Relaxed structures: Sn2Ge3Si3

In Sn2Ge3Si3, every Ge atom was replaced by C or Pb. Each began in the structure of Sn2Ge3Si3, and the atoms and the lattice relaxed within its symmetry.

Sn2Ge3Si3 (Cm), relaxed in r2SCAN (VASP):
{"group": "Cm", "cell": {"a": 13.63, "b": 4.099, "c": 7.113, "beta": 99.76}, "sites": [["Ge", "2a", 0.0093, 0, 0.9987], ["Ge", "2a", 0.2415, 0, 0.7314], ["Ge", "2a", 0.3216, 0, 0.4548], ["Si", "2a", 0.0012, 0.5, 0.5047], ["Si", "2a", 0.0543, 0.5, 0.1935], ["Si", "2a", 0.0621, 0, 0.6776], ["Sn", "2a", 0.2464, 0.5, 0.2647], ["Sn", "2a", 0.3135, 0.5, 0.9247]]}

Sn2Ge3Si3 (Cm), relaxed in PBEsol (GPAW):
{"group": "Cm", "cell": {"a": 13.616, "b": 4.093, "c": 7.105, "beta": 99.77}, "sites": [["Ge", "2a", 0.0095, 0, 0.9987], ["Ge", "2a", 0.2414, 0, 0.7317], ["Ge", "2a", 0.3218, 0, 0.4543], ["Si", "2a", 0.0017, 0.5, 0.5047], ["Si", "2a", 0.0541, 0.5, 0.1936], ["Si", "2a", 0.0617, 0, 0.6772], ["Sn", "2a", 0.246, 0.5, 0.2643], ["Sn", "2a", 0.3138, 0.5, 0.9254]]}

Sn2C3Si3 (Cm), relaxed in PBEsol (GPAW):
{"group": "Cm", "cell": {"a": 11.378, "b": 3.424, "c": 6.263, "beta": 96.8}, "sites": [["C", "2a", 0.189, 0.5, 0.4904], ["C", "2a", 0.2482, 0.5, 0.2861], ["C", "2a", 0.481, 0.5, 0.025], ["Si", "2a", 0.0214, 0.5, 0.506], ["Si", "2a", 0.419, 0.5, 0.2987], ["Si", "2a", 0.4636, 0, 0.86], ["Sn", "2a", 0.1789, 0, 0.0921], ["Sn", "2a", 0.2488, 0, 0.6916]]}

Sn2Pb3Si3 (Cm), unstable to distortion according to a learned potential, relaxed in PBEsol (GPAW):
{"group": "Cm", "cell": {"a": 14.953, "b": 4.344, "c": 7.603, "beta": 99.47}, "sites": [["Pb", "2a", 0.0072, 0, 0.0045], ["Pb", "2a", 0.2342, 0, 0.7339], ["Pb", "2a", 0.3327, 0, 0.4363], ["Si", "2a", 0.0139, 0.5, 0.5021], ["Si", "2a", 0.0541, 0, 0.659], ["Si", "2a", 0.0613, 0.5, 0.2152], ["Sn", "2a", 0.2366, 0.5, 0.2544], ["Sn", "2a", 0.31, 0.5, 0.9446]]}
